Relaxed structures: Li3N

Biaxial strain was applied to Li3N in the (0001) plane. Positive strain is tensile. The atoms and the rest of the lattice relaxed, so that the only stress is the imposed one.

Li3N (P6/mmm), relaxed in PBE (our DFT code):
{"group": "P6/mmm", "cell": {"a": 3.634, "c": 3.865}, "sites": [["Li", "1b", 0, 0, 0.5], ["Li", "2c", "1/3", "2/3", 0], ["N", "1a", 0, 0, 0]]}

Li3N (P6/mmm), -1% biaxial strain in the (0001) plane, relaxed in PBE (our DFT code):
{"group": "P6/mmm", "cell": {"a": 3.598, "c": 3.869}, "sites": [["Li", "1b", 0, 0, 0.5], ["Li", "2c", "1/3", "2/3", 0], ["N", "1a", 0, 0, 0]]}

Li3N (P6/mmm), +1% biaxial strain in the (0001) plane, relaxed in PBE (our DFT code):
{"group": "P6/mmm", "cell": {"a": 3.671, "c": 3.861}, "sites": [["Li", "1b", 0, 0, 0.5], ["Li", "2c", "1/3", "2/3", 0], ["N", "1a", 0, 0, 0]]}

Li3N (P6/mmm), +2% biaxial strain in the (0001) plane, relaxed in PBE (our DFT code):
{"group": "P6/mmm", "cell": {"a": 3.707, "c": 3.857}, "sites": [["Li", "1b", 0, 0, 0.5], ["Li", "2c", "1/3", "2/3", 0], ["N", "1a", 0, 0, 0]]}

Li3N (P6/mmm), +2% biaxial strain in the (0001) plane, relaxed in PBEsol (Quantum ESPRESSO):
{"group": "P6/mmm", "cell": {"a": 3.68, "c": 3.838}, "sites": [["Li", "1b", 0, 0, 0.5], ["Li", "2c", "1/3", "2/3", 0], ["N", "1a", 0, 0, 0]]}

Li3N (P6/mmm), +2% biaxial strain in the (0001) plane, other dimensions held, relaxed in PBE (our DFT code):
{"group": "P6/mmm", "cell": {"a": 3.707, "c": 3.865}, "sites": [["Li", "1b", 0, 0, 0.5], ["Li", "2c", "1/3", "2/3", 0], ["N", "1a", 0, 0, 0]]}

Li3N (P6/mmm), +2% biaxial strain in the (0001) plane, other dimensions held, relaxed in PBEsol (Quantum ESPRESSO):
{"group": "P6/mmm", "cell": {"a": 3.68, "c": 3.846}, "sites": [["Li", "1b", 0, 0, 0.5], ["Li", "2c", "1/3", "2/3", 0], ["N", "1a", 0, 0, 0]]}
